Crystal record: LaMnPb (P4/nmm)

This crystal was built from LaMnGe (P4/nmm) by replacing Ge by Pb.

How was it computed?
Structure relaxed by PBEsol in our DFT code. Relaxed separately: the machine-learned potential SevenNet-0 and TM (VASP).

Computing times, on virtual CPUs of a shared AMD EPYC server
Method | k-points | One run
PBEsol (our DFT code) | 10×10×5 | 66 s on 1 CPU
TM (VASP) | 10×10×5 | not given
SevenNet-0 | n/a | under 1 s on 1 CPU
PBEsol+DMFT (w2dynamics) | 8×8×6 | not given
One run is the wall time to compute the 6-atom cell from scratch, at fixed geometry with those k-points, plus any analysis of its bands, orbitals and charges, which differs between methods. DMFT's k-points and times are for primitive cells, which can have fewer atoms, and one run covers its bands and all the iterations of its loop.

The formation energy's elemental references include antiferromagnetic fcc Mn. TM is Tao and Mo's meta-GGA, which comes from an expansion of the density matrix. Bulk LaMnPb was computed with parallel spins. At its relaxed geometry under PBEsol, the lower of two antiparallel starts ends about 90 meV per magnetic atom lower, so the moment, gap and stability given are not the ground state's.

Where are the atoms?
The crystal is tetragonal (P4/nmm). Its primitive cell in JSON:
{"lattice_angstrom": [[4.6363, 0.0, 0.0], [0.0, 4.6363, 0.0], [0.0, 0.0, 7.2303]], "species": ["Mn", "Mn", "Pb", "Pb", "La", "La"], "fractional": [[0.0, 0.0, 0.0], [0.5, 0.5, 0.0], [0.5, 0.0, 0.7793], [0.0, 0.5, 0.2207], [0.5, 0.0, 0.31], [0.0, 0.5, 0.69]]}

What is known of its stability?
At 0 K, PBEsol finds no imaginary vibration at the zone centre, though SevenNet-0 finds a vibration that is very soft or unstable.

What does the calculation predict?
Method | Formation energy (eV/atom) | Spin moment per atom (μB) | Volume per atom (Å³) | Bulk modulus (GPa)
PBEsol | −0.105 | 1.25 | 25.90 | 61
SevenNet-0 | −0.197 | n/a | 27.29 | 39
TM | −0.196 | 1.29 | 26.25 | n/a

It has no band gap in PBEsol, and the states at the Fermi level are mainly Mn d and La d. r2SCAN in our DFT code has no result, as it relaxes the crystal to another structure. The hybrid HSE06 in our DFT code has no result, as it relaxes the crystal to another structure. Dynamical mean-field theory (PBEsol+DMFT in w2dynamics; U = 6 eV and J = 0.76 eV on Mn d; no 4f states) describes the paramagnet at 600 K. Such results depend on U and J. The paramagnet is a metal whose carriers scatter strongly off the large moments of Mn, so no mass enhancement is given. It has unscreened d moments of up to 3.7 μB.